Ta2Ag3Pd (Pm)

This crystal was built from TaPt2 (Cmcm) by replacing Pt by Pd, then replacing 75% of the Pd by Ag in an ordered pattern.

We optimised the atoms and lattice with plane-wave PBEsol, keeping the symmetry. For comparison we relaxed it with the machine-learned potential SevenNet-0 and r2SCAN.

Computing times, on virtual CPUs of a shared AMD EPYC server
Method | k-points | One run
PBEsol | 9×9×8 | 2.2 min on 1 CPU
r2SCAN | 9×9×8 | 2.1 min on 1 CPU
SevenNet-0 | n/a | under 1 s on 1 CPU
One run is the wall time to compute the 6-atom cell from scratch, at fixed geometry with those k-points, plus any analysis of its bands, orbitals and charges, which differs between methods.

The density of states is a broadened average over interpolated bands, and can be 20% or more from the value at the Fermi level itself.

The crystal is monoclinic (Pm). Its primitive cell in POSCAR format:
Ta2Ag3Pd
1.0
-2.5029 -4.2555 0
2.4547 -4.2277 0
0 0 4.6594
Ta Ag Pd
2 3 1
Direct
0.6852 0.3287 0.25
0.3162 0.673 0.75
0.3449 0.9989 0.25
0.6542 0.0034 0.75
0.009 0.6577 0.25
0.9905 0.3383 0.75

At 0 K, PBEsol finds no imaginary vibration at the zone centre. In PBEsol it is unstable against its elements.

Formation energy (eV/atom): PBEsol gives 0.150, SevenNet-0 gives 0.159, r2SCAN gives 0.217
Volume per atom (Å³): PBEsol gives 16.33, SevenNet-0 gives 17.27, r2SCAN gives 16.69
Bulk modulus (GPa): PBEsol gives 184, SevenNet-0 gives 145, r2SCAN gives 173
Density of states within 0.4 eV of E_F (states/eV per atom): PBEsol gives 0.56, r2SCAN gives 0.49
Shear modulus (GPa): PBEsol gives 62, SevenNet-0 gives 37, r2SCAN gives 58
Debye temperature from elasticity (K): PBEsol gives 284, SevenNet-0 gives 221, r2SCAN gives 276

It has no band gap in PBEsol, and the states at the Fermi level are mainly Ta d. The force field EAM has no result, as it relaxes the crystal to another structure.